Orthorhombic SmCrSb3 from first principles

The starting structure is Materials Project mp-1208660.

VASP relaxed the atoms and the lattice in PBE, with PBE PAW potentials (Cr_pv, Sb, Sm_3), a 520 eV cutoff, Gaussian smearing of 0.1 eV and 2×4×5 k-points along the computed cell's own vectors. The spins are collinear and spin–orbit coupling is left out, so no moment has an orbital part. An atom's moment is the part within a sphere round it, so the atoms' moments needn't add up to the cell's. In a test, such moments on V to Ni lay typically 0.2 to 0.4 μB from measured ordered moments. In a test, a search of spin orders like the one below ended with antiparallel spins for three in four known antiferromagnets, and with parallel ones for seven in eight ferromagnets.

Computing times, on virtual CPUs of a shared server
Method | k-points | Work | Runs | Total CPU time
PBE (VASP) | 2×4×5 | 1 cell of 20 atoms, relaxed | 5 | 3.6 h
A total includes any relaxation, mostly from another method's geometry, and further runs for band edges, spin states, other properties or references, whose cells and meshes can differ.

The 4f electrons of Sm are frozen in the core, as in Sm³⁺, so no computed moment includes theirs. By Hund's rules the free ion has 0.71 μB, from spin and orbit together, and a crystal's field can lower that. The PBE formation energy is against the pure elements, each relaxed by the same method, and has no fitted corrections. In a test on known compounds, such values lay typically 0.05 eV per atom from measured enthalpies, and over 0.18 in one case of ten. It doesn't show whether the crystal is stable against other compounds.

The crystal is orthorhombic, Pbcm (No. 57), with a = 12.964 Å, b = 6.223 Å, c = 6.115 Å. These and the sites are of the conventional cell, and the computed one has 20 atoms.

Element | Site | Position | Spin moment in PBE, without the 4f electrons of Sm (μB)
Cr | 4c | 0.0946, 3/4, 0 | 2.53
Sb | 4c | 0.5019, 1/4, 0 | 0.00
Sb | 4d | 0.0630, 0.1010, 1/4 | −0.12
Sb | 4d | 0.2231, 0.4997, 1/4 | −0.08
Sm | 4d | 0.3091, 0.0049, 1/4 | −0.02

Property | Method and value
Net spin moment of the 20-atom cell, without the 4f electrons of Sm | PBE gives 9.36 μB
Formation energy | PBE gives −0.450 eV/atom
Volume | PBE gives 24.67 Å³ per atom

In PBE the state given has parallel spins, and no gap or one of under 0.1 eV. Its spins started with sizes of 3 μB on Cr. The crystal was first relaxed from a start with parallel spins, and two other patterns of signs were then tried at that geometry. The first state is the one given. The nearest other had antiparallel spins that cancel, and lay 82 meV per atom of Cr above it. An order that wasn't tried may lie lower. The relaxation kept the symmetry of the atoms and their starting spins. Any distortions of under 0.02 Å were then averaged out.